Relaxed structures: Ca2Rh3As

One point defect at a time was put into Ca2Rh3As: As vacancy; Rh vacancy; B interstitial. The perfect cell has 24 atoms. Its lattice was held, and the atoms relaxed.

Ca2Rh3As (R-3m), relaxed in r2SCAN+D3(BJ)-ATM:
{"group": "R-3m", "cell": {"a": 5.504, "c": 11.879}, "sites": [["As", "3a", 0, 0, 0], ["Ca", "6c", 0, 0, 0.3728], ["Rh", "9d", 0, 0.5, 0.5]]}

A neutral As vacancy in Ca2Rh3As (R-3m), 24-atom cell, relaxed in r2SCAN:
{"group": "R-3m", "cell": {"a": 11.046, "c": 11.921}, "sites": [["As", "9e", 0, 0.5, 0], ["Ca", "6c", 0, 0, 0.3776], ["Ca", "18h", 0.0066, 0.5033, 0.6288], ["Rh", "18g", 0, 0.2517, 0.5], ["Rh", "18h", 0.0801, 0.1603, 0.1764]]}

A neutral As vacancy in Ca2Rh3As (R-3m), 24-atom cell, relaxed in PBEsol:
{"group": "R-3m", "cell": {"a": 10.97, "c": 11.84}, "sites": [["As", "9e", 0, 0.5, 0], ["Ca", "6c", 0, 0, 0.3781], ["Ca", "18h", 0.0071, 0.5036, 0.6282], ["Rh", "18g", 0, 0.2516, 0.5], ["Rh", "18h", 0.0802, 0.1603, 0.1764]]}

A neutral As vacancy in Ca2Rh3As (R-3m), 24-atom cell, relaxed in r2SCAN+D3(BJ)-ATM:
{"group": "R-3m", "cell": {"a": 11.008, "c": 11.879}, "sites": [["As", "9e", 0, 0.5, 0], ["Ca", "6c", 0, 0, 0.3775], ["Ca", "18h", 0.0067, 0.5033, 0.6286], ["Rh", "18g", 0, 0.2516, 0.5], ["Rh", "18h", 0.0801, 0.1602, 0.1757]]}

A neutral Rh vacancy in Ca2Rh3As (R-3m), 24-atom cell, relaxed in r2SCAN:
{"group": "C2/m", "cell": {"a": 10.19, "b": 11.046, "c": 7.514, "beta": 96.82}, "sites": [["As", "4h", 0, 0.2487, 0.5], ["As", "4i", 0.2454, 0, 0.0086], ["Ca", "4i", 0.1181, 0.5, 0.3641], ["Ca", "4i", 0.1218, 0, 0.3767], ["Ca", "8j", 0.1281, 0.2472, 0.1269], ["Rh", "2a", 0, 0, 0], ["Rh", "4f", 0.25, 0.25, 0.5], ["Rh", "8j", 0.1268, 0.1245, 0.7504], ["Rh", "8j", 0.1295, 0.3769, 0.7481]]}

A neutral Rh vacancy in Ca2Rh3As (R-3m), 24-atom cell, relaxed in PBEsol:
{"group": "C2/m", "cell": {"a": 10.121, "b": 10.97, "c": 7.463, "beta": 96.81}, "sites": [["As", "4h", 0, 0.2485, 0.5], ["As", "4i", 0.2459, 0, 0.0084], ["Ca", "4i", 0.1185, 0.5, 0.3646], ["Ca", "4i", 0.1225, 0, 0.3774], ["Ca", "8j", 0.1273, 0.2474, 0.1261], ["Rh", "2a", 0, 0, 0], ["Rh", "4f", 0.25, 0.25, 0.5], ["Rh", "8j", 0.1269, 0.1245, 0.7508], ["Rh", "8j", 0.1299, 0.3768, 0.7475]]}

A neutral Rh vacancy in Ca2Rh3As (R-3m), 24-atom cell, relaxed in r2SCAN+D3(BJ)-ATM:
{"group": "C2/m", "cell": {"a": 10.154, "b": 11.008, "c": 7.488, "beta": 96.82}, "sites": [["As", "4h", 0, 0.2488, 0.5], ["As", "4i", 0.2461, 0, 0.0081], ["Ca", "4i", 0.1182, 0.5, 0.3641], ["Ca", "4i", 0.1221, 0, 0.3767], ["Ca", "8j", 0.1278, 0.2474, 0.1267], ["Rh", "2a", 0, 0, 0], ["Rh", "4f", 0.25, 0.25, 0.5], ["Rh", "8j", 0.1267, 0.1245, 0.7503], ["Rh", "8j", 0.129, 0.3768, 0.7486]]}

A neutral B interstitial in Ca2Rh3As (R-3m), 24-atom cell, relaxed in r2SCAN:
25
Lattice="-5.523 3.1887 -3.9735 0 6.3774 3.9735 5.523 3.1887 -3.9735" pbc="T T T"
Rh -1.293 7.171 -5.972
Rh 0.028 4.831 -5.921
Rh 1.394 7.197 -5.921
Ca -2.744 4.808 -4.45
Ca 0.028 9.609 -4.45
Ca 2.857 4.775 -4.432
As 0.002 3.284 -3.933
As 2.721 7.992 -3.933
As -2.23 7.712 -3.845
Ca 0.216 6.299 -3.411
Rh 0.053 1.644 -1.984
Rh -1.401 4.014 -1.981
Rh 1.387 8.843 -1.981
Rh 1.394 4.028 -1.906
Rh -2.841 6.382 -1.944
Rh 2.772 6.416 -1.906
Rh -1.384 8.905 -1.944
B 1.602 5.499 -0.477
Ca -0.486 6.705 -0.472
As 0.012 0.04 -0.037
Ca 0.008 3.28 0.45
Ca 2.727 7.99 0.45
Ca -2.916 8.108 0.521
Rh 1.345 5.648 1.569
Rh -1.357 5.58 1.989

A neutral B interstitial in Ca2Rh3As (R-3m), 24-atom cell, relaxed in PBEsol:
25
Lattice="-5.4851 3.1668 -3.9468 0 6.3337 3.9468 5.4851 3.1668 -3.9468" pbc="T T T"
Rh -1.286 7.123 -5.95
Rh 0.023 4.798 -5.885
Rh 1.382 7.151 -5.885
Ca 2.831 4.746 -4.412
Ca -2.728 4.772 -4.425
Ca 0.029 9.547 -4.425
As 0.011 3.261 -3.908
As 2.706 7.93 -3.908
As -2.216 7.66 -3.828
Ca 0.208 6.26 -3.381
Rh 0.048 1.636 -1.969
Rh -1.387 3.991 -1.967
Rh 1.376 8.777 -1.967
Rh 1.39 3.996 -1.894
Rh -2.823 6.341 -1.928
Rh 2.76 6.368 -1.894
Rh -1.377 8.845 -1.928
B 1.576 5.471 -0.468
Ca -0.484 6.66 -0.471
Ca 0.01 3.255 0.456
Ca 2.712 7.935 0.456
Ca -2.889 8.048 0.524
Rh 1.339 5.607 1.583
Rh -1.352 5.544 1.978
As 0.024 6.366 3.901

A neutral B interstitial in Ca2Rh3As (R-3m), 24-atom cell, relaxed in r2SCAN+D3(BJ)-ATM:
25
Lattice="-5.5038 3.1776 -3.9598 0 6.3553 3.9598 5.5038 3.1776 -3.9598" pbc="T T T"
Rh -1.286 7.145 -5.961
Rh 0.028 4.814 -5.902
Rh 1.389 7.172 -5.902
Ca -2.735 4.788 -4.436
Ca 2.845 4.759 -4.419
Ca 0.03 9.577 -4.436
As 0.004 3.274 -3.92
As 2.711 7.962 -3.92
As -2.223 7.686 -3.841
Ca 0.214 6.279 -3.396
Rh 0.05 1.641 -1.977
Rh -1.394 4.003 -1.972
Rh 1.38 8.809 -1.972
Rh 1.392 4.011 -1.899
Rh -2.833 6.363 -1.939
Rh 2.767 6.391 -1.899
Rh -1.383 8.874 -1.939
B 1.591 5.483 -0.469
Ca -0.487 6.683 -0.471
As 0.021 0.035 -0.044
Ca 0.008 3.266 0.452
Ca 2.72 7.963 0.452
Ca -2.901 8.077 0.522
Rh 1.337 5.63 1.578
Rh -1.356 5.561 1.983
